Relaxed structures: PdCo2

Films of PdCo2 with (10-10) faces were cut to different thicknesses. Each has the bulk's composition, and bare surfaces. Indices refer to the conventional cell of the ordered crystal (P-3m1). On the cubic axes of the simpler crystal in which Co and Pd aren't told apart, (10-10) is of the type {211}. The in-plane lattice was held at the bulk's, and all atoms relaxed.

The (10-10) surface of PdCo2 (P-3m1), 4.6 Å film, spin-polarized, relaxed in PBE (VASP):
6
Lattice="2.6289 0 0 0 6.3014 0 0 0 16.7945" pbc="T T F"
Co 0 2.216 6.814
Pd 1.314 0.008 7.168
Co 0 4.173 7.988
Co 1.314 2.129 8.806
Pd 0 6.294 9.627
Co 1.314 4.085 9.981

The (10-10) surface of PdCo2 (P-3m1), 6.8 Å film, spin-polarized, relaxed in PBE (VASP):
9
Lattice="2.6289 0 0 0 6.3014 0 0 0 19.0712" pbc="T T F"
Co 0 2.169 6.827
Pd 1.314 6.247 7.114
Co 0 4.125 8.053
Co 1.314 2.187 8.828
Pd 0 0 9.536
Co 1.314 4.115 10.243
Co 0 2.176 11.018
Pd 1.314 0.054 11.957
Co 0 4.133 12.244

The (10-10) surface of PdCo2 (P-3m1), 9.1 Å film, spin-polarized, relaxed in PBE (VASP):
12
Lattice="2.6289 0 0 0 6.3014 0 0 0 21.3479" pbc="T T F"
Co 0 2.139 6.864
Pd 1.314 6.212 7.088
Co 0 4.098 8.111
Co 1.314 2.166 8.862
Pd 0 6.285 9.494
Co 1.314 4.097 10.274
Co 0 2.204 11.074
Pd 1.314 0.017 11.854
Co 0 4.135 12.486
Co 1.314 2.203 13.237
Pd 0 0.089 14.26
Co 1.314 4.162 14.484

The (10-10) surface of PdCo2 (P-3m1), 11.4 Å film, spin-polarized, relaxed in PBE (VASP):
15
Lattice="2.6289 0 0 0 6.3014 0 0 0 23.6246" pbc="T T F"
Pd 1.314 5.673 6.858
Co 0 1.57 7.196
Co 0 3.821 8.161
Co 1.314 2.072 9.091
Pd 0 6.152 9.332
Co 1.314 4.081 10.328
Co 0 2.169 11.155
Pd 1.314 0 11.812
Co 0 4.133 12.469
Co 1.314 2.221 13.297
Pd 0 0.149 14.293
Co 1.314 4.23 14.534
Co 0 2.481 15.464
Co 0 4.731 16.428
Pd 1.314 0.629 16.767
